Crystal record: Ti2Cu2AgAuIn2 (P-4m2)

Ti2Cu2AgAuIn2 was derived from TiPdAgGa (F-43m; itself made from TiPdZn2 by substitution) by replacing Ga by In, then replacing Pd by Cu, then making a 1 + 1 superlattice of Ag and Au (001) planes.

We optimised the atoms and lattice with plane-wave PBEsol in GPAW, keeping the symmetry. For comparison we relaxed it with the machine-learned potential MACE-MPA-0.

Computing times, on virtual CPUs of a shared server
Method | k-points | One run
PBEsol (GPAW) | 9×9×6 | 1.9 min on 4 CPUs
r2SCAN (VASP) | 9×9×6 | not given
MACE-MPA-0 | n/a | under 1 s on 1 CPU
One run is the wall time to compute the 8-atom cell from scratch, at fixed geometry with those k-points, plus any analysis of its bands, orbitals and charges, which differs between methods.

The density of states is a broadened average over interpolated bands, and can be 20% or more from the value at the Fermi level itself. The k-mesh alone can make changes of about 3% in the density of states, so its trend here is hardly resolved.

{"space_group": "P-4m2 (No. 115)", "abc_angstrom": [4.504, 4.504, 6.39], "angles": [90, 90, 90], "sites": [["Ti", "2g", 0, 0.5, 0.2465], ["In", "1b", 0.5, 0.5, 0], ["In", "1d", 0, 0, 0.5], ["Cu", "2g", 0.5, 0, 0.2536], ["Au", "1a", 0, 0, 0], ["Ag", "1c", 0.5, 0.5, 0.5]]}

Method | Formation energy (eV/atom) | Volume per atom (Å³) | Density of states within 0.4 eV of E_F (states/eV per atom)
PBEsol | −0.098 | 16.21 | 0.55
MACE-MPA-0 | −0.043 | 16.86 | n/a

It has no band gap in PBEsol, and the states at the Fermi level are mainly Ti d.

At 0 K, MACE-MPA-0 finds it unstable, with imaginary vibration at the zone centre (down to 28i cm⁻¹).